Relaxed structures: Zr5Si2As

One point defect at a time was put into Zr5Si2As: As vacancy; Si interstitial; N interstitial. The perfect cell has 32 atoms. Its lattice was held, and the atoms relaxed.

Zr5Si2As (Fmmm), relaxed in r2SCAN+rVV10:
{"group": "Fmmm", "cell": {"a": 9.834, "b": 9.834, "c": 12.56}, "sites": [["As", "8f", 0.25, 0.25, 0.25], ["Si", "8g", 0.1284, 0, 0], ["Si", "8h", 0, 0.1283, 0.5], ["Zr", "8e", 0.25, 0.25, 0], ["Zr", "16m", 0, 0.1655, 0.1466], ["Zr", "16n", 0.1653, 0, 0.3533]]}

A neutral As vacancy in Zr5Si2As (Fmmm), 32-atom cell, relaxed in r2SCAN:
{"group": "C222", "cell": {"a": 9.851, "b": 12.613, "c": 9.851}, "sites": [["As", "2a", 0, 0, 0], ["As", "2c", 0, 0.5, 0.5], ["As", "2d", 0, 0, 0.5], ["Si", "4k", 0.25, 0.25, 0.6211], ["Si", "4k", 0.25, 0.25, 0.8788], ["Si", "8l", 0.121, 0.251, 0.2496], ["Zr", "4g", 0, 0.2529, 0], ["Zr", "4h", 0, 0.249, 0.5], ["Zr", "8l", 0.0846, 0.1038, 0.7518], ["Zr", "8l", 0.0861, 0.3972, 0.7438], ["Zr", "8l", 0.2424, 0.1041, 0.085], ["Zr", "8l", 0.2487, 0.3969, 0.4147]]}

A neutral As vacancy in Zr5Si2As (Fmmm), 32-atom cell, relaxed in PBEsol:
{"group": "C222", "cell": {"a": 9.776, "b": 12.449, "c": 9.776}, "sites": [["As", "2a", 0, 0, 0], ["As", "2c", 0, 0.5, 0.5], ["As", "2d", 0, 0, 0.5], ["Si", "4k", 0.25, 0.25, 0.6209], ["Si", "4k", 0.25, 0.25, 0.879], ["Si", "8l", 0.1208, 0.2512, 0.2495], ["Zr", "4g", 0, 0.2525, 0], ["Zr", "4h", 0, 0.2495, 0.5], ["Zr", "8l", 0.0845, 0.1033, 0.7515], ["Zr", "8l", 0.086, 0.398, 0.7447], ["Zr", "8l", 0.2431, 0.1033, 0.0848], ["Zr", "8l", 0.2492, 0.3974, 0.4148]]}

A neutral Si interstitial in Zr5Si2As (Fmmm), 32-atom cell, relaxed in r2SCAN:
33
Lattice="-3.483 3.483 6.3066 3.483 -3.483 6.3066 6.966 6.966 0" pbc="T T T"
Zr 3.488 3.465 0.033
Zr 2.317 1.098 1.794
Zr 4.646 5.784 1.851
As 3.463 3.495 3.116
As 6.982 6.904 3.055
Zr 2.432 -1.191 4.341
Zr 1.163 2.349 4.403
Zr 4.586 8.002 4.376
Zr 5.788 4.578 4.469
Zr 2.344 5.699 4.526
Zr 4.691 1.356 4.624
Zr 6.931 6.887 6.009
Si -1.002 2.597 6.097
Si 2.646 0.811 6.163
Si 4.397 -0.909 6.275
Si 0.838 4.299 6.3
Si 7.853 4.368 6.291
Si 4.364 6.003 6.31
Si 2.583 7.841 6.28
Si 6.075 2.625 6.438
Zr 3.406 3.427 6.552
Zr 0.776 1.553 7.759
Zr 2.32 -1.208 8.102
Zr 4.653 8.071 8.085
Zr 4.603 1.071 8.201
Zr 5.859 4.712 8.179
Zr 2.391 5.967 8.226
Si 1.414 3.624 8.732
As 3.742 3.573 9.64
As 6.916 6.839 9.692
Zr 2.3 1.245 10.635
Zr 4.625 5.831 10.835
Zr 6.948 6.955 12.584

A neutral Si interstitial in Zr5Si2As (Fmmm), 32-atom cell, relaxed in PBEsol:
33
Lattice="-3.4565 3.4565 6.2245 3.4565 -3.4565 6.2245 6.9129 6.9129 0" pbc="T T T"
Zr 3.463 3.441 0.038
Zr 2.3 1.089 1.778
Zr 4.612 5.741 1.838
As 6.933 6.851 3.009
As 3.44 3.465 3.084
Zr 2.421 -1.18 4.271
Zr 1.154 2.325 4.336
Zr 4.556 7.938 4.307
Zr 5.751 4.544 4.402
Zr 2.327 5.664 4.454
Zr 4.658 1.347 4.571
Zr 6.877 6.832 5.925
Si -0.997 2.574 6.014
Si 2.622 0.804 6.081
Si 4.367 -0.904 6.198
Si 0.835 4.27 6.207
Si 7.8 4.339 6.212
Si 4.333 5.954 6.224
Si 2.564 7.786 6.198
Si 6.032 2.606 6.36
Zr 3.381 3.401 6.454
Zr 0.768 1.53 7.663
Zr 2.305 -1.199 8.008
Zr 4.617 8.007 7.991
Zr 4.563 1.073 8.103
Zr 5.811 4.675 8.08
Zr 2.377 5.918 8.122
Si 1.377 3.599 8.619
As 3.702 3.547 9.513
As 6.866 6.781 9.575
Zr 2.275 1.242 10.488
Zr 4.589 5.786 10.69
Zr 6.895 6.903 12.426

A neutral N interstitial in Zr5Si2As (Fmmm), 32-atom cell, relaxed in r2SCAN:
{"group": "Amm2", "cell": {"a": 9.851, "b": 9.851, "c": 12.613}, "sites": [["As", "8f", 0.253, 0.2478, 0.4944], ["N", "2a", 0, 0, 0.9934], ["Si", "4c", 0.1307, 0, 0.2453], ["Si", "4c", 0.3731, 0, 0.7426], ["Si", "4d", 0, 0.1282, 0.7433], ["Si", "4e", 0.5, 0.129, 0.2454], ["Zr", "4c", 0.1657, 0, 0.5977], ["Zr", "4c", 0.166, 0, 0.8894], ["Zr", "4c", 0.3346, 0, 0.3914], ["Zr", "4c", 0.3407, 0, 0.0989], ["Zr", "4d", 0, 0.1602, 0.3905], ["Zr", "4d", 0, 0.1645, 0.0991], ["Zr", "4e", 0.5, 0.165, 0.8901], ["Zr", "4e", 0.5, 0.1662, 0.5974], ["Zr", "8f", 0.2495, 0.2494, 0.2444]]}

A neutral N interstitial in Zr5Si2As (Fmmm), 32-atom cell, relaxed in PBEsol:
{"group": "Amm2", "cell": {"a": 9.776, "b": 9.776, "c": 12.449}, "sites": [["As", "8f", 0.253, 0.2477, 0.4944], ["N", "2a", 0, 0, 0.9933], ["Si", "4c", 0.131, 0, 0.2455], ["Si", "4c", 0.373, 0, 0.7425], ["Si", "4d", 0, 0.1283, 0.7435], ["Si", "4e", 0.5, 0.1292, 0.2452], ["Zr", "4c", 0.1659, 0, 0.5974], ["Zr", "4c", 0.1667, 0, 0.8901], ["Zr", "4c", 0.3349, 0, 0.392], ["Zr", "4c", 0.3399, 0, 0.098], ["Zr", "4d", 0, 0.1609, 0.3912], ["Zr", "4d", 0, 0.165, 0.0987], ["Zr", "4e", 0.5, 0.1651, 0.8906], ["Zr", "4e", 0.5, 0.1661, 0.5965], ["Zr", "8f", 0.2497, 0.2496, 0.2444]]}

A neutral N interstitial in Zr5Si2As (Fmmm), 32-atom cell, relaxed in r2SCAN+rVV10:
{"group": "Amm2", "cell": {"a": 9.834, "b": 9.834, "c": 12.56}, "sites": [["As", "8f", 0.2529, 0.248, 0.4944], ["N", "2a", 0, 0, 0.9934], ["Si", "4c", 0.1307, 0, 0.2454], ["Si", "4c", 0.3731, 0, 0.7424], ["Si", "4d", 0, 0.1282, 0.7435], ["Si", "4e", 0.5, 0.129, 0.2455], ["Zr", "4c", 0.1655, 0, 0.5974], ["Zr", "4c", 0.1663, 0, 0.8895], ["Zr", "4c", 0.3347, 0, 0.3917], ["Zr", "4c", 0.3406, 0, 0.0986], ["Zr", "4d", 0, 0.1603, 0.3908], ["Zr", "4d", 0, 0.1647, 0.0991], ["Zr", "4e", 0.5, 0.1648, 0.8903], ["Zr", "4e", 0.5, 0.1662, 0.597], ["Zr", "8f", 0.2496, 0.2494, 0.2444]]}
